Crystal record: Fe6AuSn4 (R-3m)

The starting structure is that of LiFe6Ge4 (R-3m), with Ge replaced by Sn and Li replaced by Au.

Structure relaxed by PBEsol in the program VASP. Also run on that structure: all-electron LDA (FLEUR). Relaxed separately: the machine-learned potential PET-OMat-S.

Computing times, on virtual CPUs of a shared server
Method | k-points | One run
PBEsol (VASP) | 7×7×7 | not given
LDA (FLEUR) | 7×7×7 | 9.5 min on 8 CPUs
PET-OMat-S | n/a | under 1 s on 1 CPU
One run is the wall time to compute the 11-atom cell from scratch, at fixed geometry with those k-points, plus any analysis of its bands, orbitals and charges, which differs between methods.

A machine-learned potential finds that this structure, once disturbed, distorts and gains at least 62 meV per atom. The density of states is a broadened average over interpolated bands, and can be 20% or more from the value at the Fermi level itself. The spins were started parallel, and another order may lie lower.

Formation energy (eV/atom): PBEsol gives 0.113, PET-OMat-S gives 0.152
Spin moment per atom (μB): PBEsol gives 1.15, LDA gives 1.10
Volume per atom (Å³): PBEsol gives 15.50, PET-OMat-S gives 16.55
Density of states within 0.4 eV of E_F (states/eV per atom): PBEsol gives 0.67, LDA gives 0.78

It has no band gap in PBEsol, and the states at the Fermi level are mainly Fe d.

At 0 K, PET-OMat-S finds it unstable, with imaginary vibration at the zone centre (down to 48i cm⁻¹). In PBEsol it is unstable against its elements.

The crystal is trigonal (R-3m). Its primitive cell in POSCAR format:
Fe6AuSn4
1.0
2.6749 4.6331 0
-2.6749 4.6331 0
0 -3.0887 6.8803
Fe Sn Au
6 4 1
Direct
0.5975 0.1402 0.3353
0.4025 0.4025 0.6647
0.8598 0.4025 0.6647
0.4025 0.8598 0.6647
0.1402 0.5975 0.3353
0.5975 0.5975 0.3353
0.8746 0.8746 0.6237
0.6708 0.6708 0.0125
0.3292 0.3292 0.9875
0.1254 0.1254 0.3763
0 0 0